Relaxed structures: TlAlPAs

Films of TlAlPAs with (010) faces were cut to different thicknesses. Each has the bulk's composition, and bare surfaces. Indices refer to the conventional cell of the ordered crystal (Pm). The in-plane lattice was held at the bulk's, and all atoms relaxed.

TlAlPAs (Pm), relaxed in PBE:
{"group": "Pm", "cell": {"a": 6.831, "b": 4.158, "c": 7.247, "beta": 90.03}, "sites": [["Al", "1a", 0.49, 0, 0.6757], ["Al", "1b", 0.0099, 0.5, 0.8297], ["As", "1a", 0.6104, 0, 0.3573], ["As", "1b", 0.6408, 0.5, 0.8058], ["P", "1a", 0.1366, 0, 0.6924], ["P", "1b", 0.1116, 0.5, 0.1444], ["Tl", "1a", 0.0053, 0, 0.3417], ["Tl", "1b", 0.4955, 0.5, 0.153]]}

The (010) surface of TlAlPAs (Pm), 6.2 Å film, relaxed in PBE:
12
Lattice="7.247 0 0 -0.004 6.831 0 0 0 17.1583" pbc="T T F"
P 1.186 0.708 6.234
As 5.686 4.483 6.345
Tl 0.78 3.22 6.713
Al 6.375 6.737 7.004
Tl 2.381 0.135 8.579
P 5.004 1.091 8.579
Al 4.972 3.59 8.579
As 2.56 4.221 8.579
Al 6.375 6.737 10.154
Tl 0.78 3.22 10.445
As 5.686 4.483 10.814
P 1.186 0.708 10.925

The (010) surface of TlAlPAs (Pm), 10.4 Å film, relaxed in PBE:
20
Lattice="7.247 0 0 -0.004 6.831 0 0 0 21.3166" pbc="T T F"
P 1.137 0.661 6.23
As 5.699 4.459 6.405
Tl 0.744 3.151 6.74
Al 6.403 6.671 7.159
As 2.576 4.2 8.448
Tl 2.439 0.089 8.474
Al 4.932 3.48 8.558
P 4.989 1.038 8.65
Al 6.02 0.163 10.658
P 1.083 0.813 10.658
Tl 1.165 3.471 10.658
As 5.846 4.466 10.658
P 4.989 1.038 12.666
Tl 2.439 0.089 12.843
Al 4.932 3.48 12.759
As 2.576 4.2 12.868
Al 6.403 6.671 14.157
Tl 0.744 3.151 14.577
As 5.699 4.459 14.912
P 1.137 0.661 15.087

The (010) surface of TlAlPAs (Pm), 14.6 Å film, relaxed in PBE:
28
Lattice="7.247 0 0 -0.004 6.831 0 0 0 25.475" pbc="T T F"
P 1.115 0.641 6.217
As 5.692 4.448 6.435
Tl 0.742 3.138 6.707
Al 6.401 6.657 7.199
Tl 2.453 0.067 8.437
As 2.581 4.18 8.407
Al 4.93 3.452 8.583
P 4.991 1.012 8.71
P 1.073 0.794 10.611
Tl 1.142 3.438 10.59
Al 6.027 0.129 10.729
As 5.848 4.44 10.681
Tl 2.458 0.081 12.737
P 5.003 0.998 12.737
Al 4.9 3.409 12.737
As 2.576 4.204 12.737
Al 6.027 0.129 14.746
As 5.848 4.44 14.794
P 1.073 0.794 14.863
Tl 1.142 3.438 14.885
P 4.991 1.012 16.765
Al 4.93 3.452 16.892
Tl 2.453 0.067 17.038
As 2.581 4.18 17.068
Al 6.401 6.657 18.276
Tl 0.742 3.138 18.768
As 5.692 4.448 19.039
P 1.115 0.641 19.258

The (010) surface of TlAlPAs (Pm), 18.7 Å film, relaxed in PBE:
36
Lattice="7.247 0 0 -0.004 6.831 0 0 0 29.6333" pbc="T T F"
P 1.104 0.629 6.216
As 5.686 4.444 6.457
Tl 0.735 3.129 6.691
Al 6.4 6.651 7.223
Tl 2.453 0.057 8.43
As 2.586 4.171 8.377
Al 4.931 3.442 8.604
P 4.989 1.002 8.74
P 1.067 0.788 10.6
Tl 1.146 3.434 10.557
As 5.851 4.427 10.703
Al 6.024 0.118 10.762
Tl 2.47 0.068 12.704
As 2.578 4.193 12.704
P 5.01 0.979 12.788
Al 4.896 3.39 12.756
Al 6.031 0.105 14.817
P 1.067 0.784 14.817
Tl 1.113 3.411 14.817
As 5.843 4.421 14.817
P 5.01 0.979 16.846
Tl 2.47 0.068 16.929
Al 4.896 3.39 16.877
As 2.578 4.193 16.929
Al 6.024 0.118 18.871
As 5.851 4.427 18.93
P 1.067 0.788 19.033
Tl 1.146 3.434 19.076
P 4.989 1.002 20.894
Al 4.931 3.442 21.03
Tl 2.453 0.057 21.203
As 2.586 4.171 21.256
Al 6.4 6.651 22.41
Tl 0.735 3.129 22.942
As 5.686 4.444 23.177
P 1.104 0.629 23.417
